Relaxed structures: Sc2InGaO6

In Sc2InGaO6, every Sc atom was replaced by Y or La. Each began in the structure of Sc2InGaO6, and the atoms and the lattice relaxed within its symmetry.

Y2InGaO6 (R3), held on the lattice of Sc2InGaO6, relaxed in PBEsol:
{"group": "R3", "cell": {"a": 5.293, "c": 13.98}, "sites": [["Ga", "3a", 0, 0, 0.6499], ["In", "3a", 0, 0, 0.3566], ["O", "9b", 0.0048, 0.3876, 0.9165], ["O", "9b", 0.0538, 0.6702, 0.4117], ["Y", "3a", 0, 0, 0.1382], ["Y", "3a", 0, 0, 0.8705]]}
